Relaxed structures: Mg2Ge3O8

In Mg2Ge3O8, a fraction x of the Ge atoms was replaced by Sn. Every composition used one cell of 13 atoms with 3 of these sites, and the atoms and the lattice relaxed.

Mg2Ge3O8 (C2/m), relaxed in OFR2 (VASP):
{"group": "C2/m", "cell": {"a": 9.87, "b": 5.703, "c": 4.9, "beta": 102.26}, "sites": [["Ge", "2a", 0, 0, 0], ["Ge", "4h", 0, 0.2601, 0.5], ["Mg", "4i", 0.2121, 0.5, 0.1007], ["O", "4i", 0.1015, 0, 0.3714], ["O", "4i", 0.1064, 0.5, 0.3988], ["O", "8j", 0.1149, 0.2267, 0.8686]]}

Mg2SnGe2O8 (C2/m), relaxed in r2SCAN (our DFT code):
{"group": "C2/m", "cell": {"a": 10.424, "b": 5.76, "c": 5.061, "beta": 110.9}, "sites": [["Ge", "4h", 0, 0.2672, 0.5], ["Mg", "4i", 0.2199, 0.5, 0.1546], ["O", "4i", 0.104, 0.5, 0.4198], ["O", "4i", 0.1064, 0, 0.4307], ["O", "8j", 0.1158, 0.2365, 0.8824], ["Sn", "2a", 0, 0, 0]]}

Mg2SnGe2O8 (C2/m), relaxed in OFR2 (VASP):
{"group": "C2/m", "cell": {"a": 10.379, "b": 5.766, "c": 5.069, "beta": 110.43}, "sites": [["Ge", "4h", 0, 0.2669, 0.5], ["Mg", "4i", 0.2202, 0.5, 0.1528], ["O", "4i", 0.1047, 0.5, 0.4165], ["O", "4i", 0.1078, 0, 0.4299], ["O", "8j", 0.1175, 0.2367, 0.8819], ["Sn", "2a", 0, 0, 0]]}

Mg2Sn2GeO8 (C2), relaxed in r2SCAN (our DFT code):
{"group": "C2", "cell": {"a": 10.066, "b": 5.936, "c": 5.221, "beta": 102.34}, "sites": [["Ge", "2b", 0, 0.7438, 0.5], ["Mg", "4c", 0.2077, 0.5026, 0.0961], ["O", "4c", 0.1024, 0.5221, 0.38], ["O", "4c", 0.1025, 0.9861, 0.3815], ["O", "4c", 0.1205, 0.7649, 0.8467], ["O", "4c", 0.1235, 0.2276, 0.8752], ["Sn", "2a", 0, 0.986, 0], ["Sn", "2b", 0, 0.2636, 0.5]]}

Mg2Sn3O8 (C2/m), relaxed in OFR2 (VASP):
{"group": "C2/m", "cell": {"a": 9.978, "b": 6.126, "c": 5.364, "beta": 100.25}, "sites": [["Mg", "4i", 0.2047, 0.5, 0.0762], ["O", "4i", 0.1064, 0.5, 0.3655], ["O", "4i", 0.1069, 0, 0.3642], ["O", "8j", 0.1256, 0.2275, 0.8625], ["Sn", "2a", 0, 0, 0], ["Sn", "4h", 0, 0.2575, 0.5]]}
